Relaxed structures: Pt3Ni3Ge2Si

In Pt3Ni3Ge2Si, a fraction x of the Pt atoms was replaced by Pd. Every composition used one cell of 9 atoms with 3 of these sites, and the atoms and the lattice relaxed.

Pt3Ni3Ge2Si (Pm), relaxed in RPBE (VASP):
{"group": "Pm", "cell": {"a": 6.39, "b": 3.55, "c": 6.454, "beta": 119.44}, "sites": [["Ge", "1a", 0.3409, 0, 0.6838], ["Ge", "1b", 0.9816, 0.5, 0.9834], ["Ni", "1a", 0.7373, 0, 0.001], ["Ni", "1a", 0.9936, 0, 0.7353], ["Ni", "1b", 0.6355, 0.5, 0.5882], ["Pt", "1a", 0.2754, 0, 0.2802], ["Pt", "1b", 0.4035, 0.5, 0.0041], ["Pt", "1b", 0.9571, 0.5, 0.384], ["Si", "1a", 0.6748, 0, 0.34]]}

Pt3Ni3Ge2Si (Pm), relaxed in PBE (CP2K):
{"group": "Pm", "cell": {"a": 6.343, "b": 3.54, "c": 6.414, "beta": 119.53}, "sites": [["Ge", "1a", 0.3409, 0, 0.6844], ["Ge", "1b", 0.9787, 0.5, 0.9808], ["Ni", "1a", 0.7374, 0, 0.0024], ["Ni", "1a", 0.9927, 0, 0.7352], ["Ni", "1b", 0.6344, 0.5, 0.5833], ["Pt", "1a", 0.2728, 0, 0.2786], ["Pt", "1b", 0.4058, 0.5, 0.0086], ["Pt", "1b", 0.9619, 0.5, 0.3867], ["Si", "1a", 0.6754, 0, 0.34]]}

PdPt2Ni3Ge2Si (Pm), relaxed in RPBE (VASP):
{"group": "Pm", "cell": {"a": 6.341, "b": 3.565, "c": 6.426, "beta": 118.99}, "sites": [["Ge", "1a", 0.3433, 0, 0.6801], ["Ge", "1b", 0.9823, 0.5, 0.9833], ["Ni", "1a", 0.7397, 0, 0.0025], ["Ni", "1a", 0.9949, 0, 0.7369], ["Ni", "1b", 0.6287, 0.5, 0.593], ["Pd", "1b", 0.4057, 0.5, 0.0005], ["Pt", "1a", 0.2732, 0, 0.2732], ["Pt", "1b", 0.955, 0.5, 0.3857], ["Si", "1a", 0.6771, 0, 0.3448]]}

PdPt2Ni3Ge2Si (Pm), relaxed in PBE (CP2K):
{"group": "Pm", "cell": {"a": 6.294, "b": 3.557, "c": 6.39, "beta": 119.11}, "sites": [["Ge", "1a", 0.3434, 0, 0.6809], ["Ge", "1b", 0.9791, 0.5, 0.9808], ["Ni", "1a", 0.7401, 0, 0.0047], ["Ni", "1a", 0.9937, 0, 0.7369], ["Ni", "1b", 0.6281, 0.5, 0.5871], ["Pd", "1b", 0.4076, 0.5, 0.0042], ["Pt", "1a", 0.2704, 0, 0.2719], ["Pt", "1b", 0.9601, 0.5, 0.3889], ["Si", "1a", 0.6775, 0, 0.3447]]}

Pd2PtNi3Ge2Si (Pm), relaxed in RPBE (VASP):
{"group": "Pm", "cell": {"a": 6.366, "b": 3.562, "c": 6.415, "beta": 119.48}, "sites": [["Ge", "1a", 0.3431, 0, 0.6815], ["Ge", "1b", 0.9793, 0.5, 0.9818], ["Ni", "1a", 0.7397, 0, 0.0048], ["Ni", "1a", 0.9928, 0, 0.7369], ["Ni", "1b", 0.6285, 0.5, 0.5847], ["Pd", "1b", 0.4082, 0.5, 0.0038], ["Pd", "1b", 0.965, 0.5, 0.3921], ["Pt", "1a", 0.269, 0, 0.2712], ["Si", "1a", 0.6745, 0, 0.3433]]}

Pd2PtNi3Ge2Si (Pm), relaxed in PBE (CP2K):
{"group": "Pm", "cell": {"a": 6.318, "b": 3.556, "c": 6.377, "beta": 119.52}, "sites": [["Ge", "1a", 0.3438, 0, 0.6821], ["Ge", "1b", 0.9768, 0.5, 0.9795], ["Ni", "1a", 0.7405, 0, 0.0066], ["Ni", "1a", 0.992, 0, 0.7369], ["Ni", "1b", 0.627, 0.5, 0.5809], ["Pd", "1b", 0.4096, 0.5, 0.0061], ["Pd", "1b", 0.9684, 0.5, 0.3945], ["Pt", "1a", 0.2669, 0, 0.2697], ["Si", "1a", 0.675, 0, 0.3436]]}

Pd3Ni3Ge2Si (Pm), relaxed in RPBE (VASP):
{"group": "Pm", "cell": {"a": 6.412, "b": 3.493, "c": 6.445, "beta": 119.31}, "sites": [["Ge", "1a", 0.3437, 0, 0.6811], ["Ge", "1b", 0.9788, 0.5, 0.9797], ["Ni", "1a", 0.7366, 0, 0.0017], ["Ni", "1a", 0.9946, 0, 0.7348], ["Ni", "1b", 0.6294, 0.5, 0.5846], ["Pd", "1a", 0.2661, 0, 0.2718], ["Pd", "1b", 0.4102, 0.5, 0.0134], ["Pd", "1b", 0.9674, 0.5, 0.3899], ["Si", "1a", 0.6732, 0, 0.343]]}

Pd3Ni3Ge2Si (Pm), relaxed in PBE (CP2K):
{"group": "Pm", "cell": {"a": 6.354, "b": 3.499, "c": 6.398, "beta": 119.26}, "sites": [["Ge", "1a", 0.3443, 0, 0.6818], ["Ge", "1b", 0.9765, 0.5, 0.9778], ["Ni", "1a", 0.7376, 0, 0.0035], ["Ni", "1a", 0.9935, 0, 0.7351], ["Ni", "1b", 0.6283, 0.5, 0.5817], ["Pd", "1a", 0.2645, 0, 0.2701], ["Pd", "1b", 0.4112, 0.5, 0.0142], ["Pd", "1b", 0.97, 0.5, 0.3924], ["Si", "1a", 0.6741, 0, 0.3434]]}
